Relaxed structures: Fe2CoAl

Films of Fe2CoAl with (110) faces were cut to different thicknesses. Each has the bulk's composition, and bare surfaces. The in-plane lattice was held at the bulk's, and all atoms relaxed.

The (110) surface of Fe2CoAl (P4/mmm), 3.8 Å film, spin-polarized, relaxed in PBEsol (VASP):
8
Lattice="6.1741 0 0 0 3.8308 0 0 0 14.9154" pbc="T T F"
Al 0 0 6.264
Co 3.087 0 6.516
Fe 1.62 1.915 6.634
Fe 4.554 1.915 6.634
Fe 1.62 0 8.282
Fe 4.554 0 8.282
Co 3.087 1.915 8.4
Al 0 1.915 8.652

The (110) surface of Fe2CoAl (P4/mmm), 5.7 Å film, spin-polarized, relaxed in PBEsol (VASP):
12
Lattice="6.1741 0 0 0 3.8308 0 0 0 16.8307" pbc="T T F"
Al 0 0 6.326
Fe 1.662 1.915 6.543
Fe 4.512 1.915 6.543
Co 3.087 0 6.632
Fe 1.55 0 8.415
Fe 4.624 0 8.415
Al 0 1.915 8.415
Co 3.087 1.915 8.415
Co 3.087 0 10.199
Fe 1.662 1.915 10.287
Fe 4.512 1.915 10.287
Al 0 0 10.505

The (110) surface of Fe2CoAl (P4/mmm), 7.7 Å film, spin-polarized, relaxed in PBEsol (VASP):
16
Lattice="6.1741 0 0 0 3.8308 0 0 0 18.7461" pbc="T T F"
Al 0 0 6.317
Co 3.087 0 6.574
Fe 1.661 1.915 6.574
Fe 4.513 1.915 6.574
Fe 1.595 0 8.389
Fe 4.579 0 8.389
Al 0 1.915 8.42
Co 3.087 1.915 8.434
Al 0 0 10.326
Co 3.087 0 10.312
Fe 1.595 1.915 10.357
Fe 4.579 1.915 10.357
Fe 1.661 0 12.172
Fe 4.513 0 12.172
Co 3.087 1.915 12.172
Al 0 1.915 12.429
